Relaxed structures: InGaO3

One point defect at a time was put into InGaO3: Ga vacancy; In vacancy. The perfect cell has 40 atoms. Its lattice was held, and the atoms relaxed.

A neutral Ga vacancy in InGaO3 (R32), 40-atom cell, spin-polarized, relaxed in PBEsol (VASP):
{"group": "R3", "cell": {"a": 10.567, "c": 13.916}, "sites": [["Ga", "3a", 0, 0, 0.3975], ["Ga", "9b", 0.1672, 0.3346, 0.9394], ["Ga", "9b", 0.169, 0.3405, 0.7287], ["In", "3a", 0, 0, 0.1139], ["In", "3a", 0, 0, 0.8946], ["In", "9b", 0.1658, 0.8265, 0.4407], ["In", "9b", 0.1724, 0.3478, 0.2267], ["O", "9b", 0.0033, 0.8335, 0.3316], ["O", "9b", 0.004, 0.1453, 0.4881], ["O", "9b", 0.0042, 0.8438, 0.0022], ["O", "9b", 0.0056, 0.3363, 0.3314], ["O", "9b", 0.0293, 0.1941, 0.8331], ["O", "9b", 0.0306, 0.6932, 0.8369], ["O", "9b", 0.1443, 0.6683, 0.3365], ["O", "9b", 0.1609, 0.4716, 0.8342]]}

A neutral In vacancy in InGaO3 (R32), 40-atom cell, spin-polarized, relaxed in PBEsol (VASP):
{"group": "R3", "cell": {"a": 10.567, "c": 13.916}, "sites": [["Ga", "3a", 0, 0, 0.395], ["Ga", "3a", 0, 0, 0.6064], ["Ga", "9b", 0.0034, 0.5022, 0.3921], ["Ga", "9b", 0.0038, 0.5076, 0.6075], ["In", "3a", 0, 0, 0.0789], ["In", "9b", 0.0039, 0.4986, 0.8929], ["In", "9b", 0.1659, 0.8316, 0.4441], ["O", "9b", 0.0029, 0.3298, 0.3325], ["O", "9b", 0.006, 0.8342, 0.3347], ["O", "9b", 0.0252, 0.6908, 0.837], ["O", "9b", 0.0366, 0.2177, 0.833], ["O", "9b", 0.1393, 0.0004, 0.5019], ["O", "9b", 0.1623, 0.6708, 0.6681], ["O", "9b", 0.1706, 0.6749, 0.3364], ["O", "9b", 0.1726, 0.4782, 0.829]]}
